PdNi2CoIn2 (Cmmm)

This crystal was derived from PdNi2AgIn2 (Cmmm; itself made from NiIn by substitution) by replacing Ag by Co.

r2SCAN: meta-GGA DFT (VASP), gave the structure
PBEsol: plane-wave DFT (VASP), relaxed for itself
PBEsol+SOC: plane-wave DFT (VASP), at the r2SCAN geometry
PET-OMat-S: machine-learned potential, relaxed for itself

Computing times, on virtual CPUs of a shared Intel Xeon server
Method | k-points | One run
r2SCAN (VASP) | 8×8×9 | 7.8 min on 16 CPUs
PBEsol (VASP) | 8×8×9 | 2.4 min on 4 CPUs
PBEsol+SOC (VASP) | 8×8×9 | 5.1 min on 16 CPUs
MS0 (VASP) | 8×8×9 | 13 min on 8 CPUs
PET-OMat-S | n/a | under 1 s on 1 CPU
One run is the wall time to compute the 6-atom cell from scratch, at fixed geometry with those k-points, plus any analysis of its bands, orbitals and charges, which differs between methods.

r2SCAN tends to overstate a metal's moments. The density of states is a broadened average over interpolated bands, and can be 20% or more from the value at the Fermi level itself. Bulk PdNi2CoIn2 was computed with parallel spins. At its relaxed geometry under PBEsol, one antiparallel start ends about 20 meV per magnetic atom higher, and no other order was tried. A review of the runs doubts the formation energy from MS0 (VASP), as the reference from which the result counts may be unsound.

data_PdNi2CoIn2
_symmetry_space_group_name_H-M 'Cmmm'
_symmetry_Int_Tables_number 65
_cell_length_a 5.176
_cell_length_b 8.859
_cell_length_c 4.465
_cell_angle_alpha 90
_cell_angle_beta 90
_cell_angle_gamma 90
loop_
_atom_site_label
_atom_site_fract_x
_atom_site_fract_y
_atom_site_fract_z
Ni1 0.25 0.25 0
Pd1 0 0 0
Co1 0 0.5 0
In1 0 0.1778 0.5

Formation energy (eV/atom): r2SCAN gives 0.044, PBEsol gives 0.137, PET-OMat-S gives 0.112
Spin moment per atom (μB): r2SCAN gives 0.51, PBEsol gives 0.45, PBEsol+SOC gives 0.46
Volume per atom (Å³): r2SCAN gives 17.06, PBEsol gives 16.59, PET-OMat-S gives 17.46
Bulk modulus (GPa): PET-OMat-S gives 103
Density of states at E_F (states/eV per atom): r2SCAN gives 0.69, PBEsol gives 1.03, PBEsol+SOC gives 1.04

It has no band gap in r2SCAN, and the states at the Fermi level are mainly Ni d and Co d.

At 0 K, PET-OMat-S finds no imaginary vibration in a supercell of 48 atoms. In r2SCAN it is unstable against its elements.